Computed properties of SrH2CdO2Cl2 (P3m1)

SrH2CdO2Cl2 was modelled from CaH2CdO2Cl2 (P3m1) by replacing Ca by Mg, then replacing Mg by Sr.

HSE06: hybrid DFT (our DFT code), gave the structure
G0W0@HSE06: many-body GW (VASP), at the HSE06 geometry
r2SCAN: meta-GGA DFT (our DFT code), relaxed for itself

Computing times, on virtual CPUs of a shared AMD EPYC server
Method | k-points | One run
HSE06 (our DFT code) | 8×8×3 | 67 s on 2 CPUs
r2SCAN (our DFT code) | 8×8×3 | 34 s on 1 CPU
TPSS (VASP) | 8×8×3 | not given
mBEEF (VASP) | 8×8×3 | not given
G0W0@HSE06 (VASP) | 6×6×2 | not given
evGW0@r2SCAN (VASP) | 6×6×2 | not given
G0W0+BSE (VASP) | 8×8×3 | not given
One run is the wall time to compute the 8-atom cell from scratch, at fixed geometry with those k-points, plus any analysis of its bands, orbitals and charges, which differs between methods. The time of a method with +BSE in its name includes its semilocal bands and screening, but not the run whose gap it borrows.

The G0W0@HSE06 gap is rough, as its basis and k-mesh aren't fully converged.

{"space_group": "P3m1 (No. 156)", "abc_angstrom": [3.921, 3.921, 10.162], "angles": [90, 90, 120], "sites": [["H", "1a", 0, 0, 0.1812], ["H", "1a", 0, 0, 0.6586], ["O", "1a", 0, 0, 0.0865], ["O", "1a", 0, 0, 0.5636], ["Cl", "1b", 0.3333, 0.6667, 0.3388], ["Cl", "1c", 0.6667, 0.3333, 0.8161], ["Sr", "1b", 0.3333, 0.6667, 0.0044], ["Cd", "1c", 0.6667, 0.3333, 0.5006]]}

Property | HSE06 | G0W0@HSE06 | r2SCAN
Band gap (eV) | 4.61 | 5.78 | 3.75
Formation energy (eV/atom) | −1.679 | n/a | −1.786
Volume per atom (Å³) | 16.91 | n/a | 16.58
Harmonic-mean electron mass (m_e) | n/a | n/a | 0.462

In HSE06 the gap is indirect. The self-consistent evGW0@r2SCAN in the program VASP gives a band gap of 5.58 eV. The hybrid revM06 in the program VASP has no result, as it failed a test of convergence. Excitons were added by the Bethe-Salpeter equation (G0W0+BSE, in VASP), on r2SCAN bands moved rigidly to the gap of G0W0@HSE06. In tests, such excitons' binding energies lay 10 to 90% above those of published calculations. The ions are held still. In a polar crystal their screening weakens the real binding, at times severalfold if it is well under 1 eV. The equation's k-mesh and limited bands can put its refractive index 5% off, or 10% near the absorption edge. Too narrow a borrowed gap puts the excitons too low by as much, and an index too high. In G0W0+BSE, the lowest direct exciton's binding energy is 0.97 eV, the lowest bright exciton's energy is 4.94 eV and the mean refractive index at 589 nm is 1.77. The binding energy counts from the smallest direct gap, and that exciton is bright. The cohesive energies that follow leave out zero-point motion and spin-orbit coupling. Auxiliary-field quantum Monte Carlo (AFQMC, in our DFT code with VASP) gives a cohesive energy of 3.73 ± 0.11 eV/atom at the HSE06 geometry, while PBEsol gives 3.84, r2SCAN gives 3.75, Hartree-Fock gives 2.60 and the RPA on Hartree-Fock's orbitals gives 3.51.

At 0 K, HSE06 finds no imaginary vibration at the zone centre.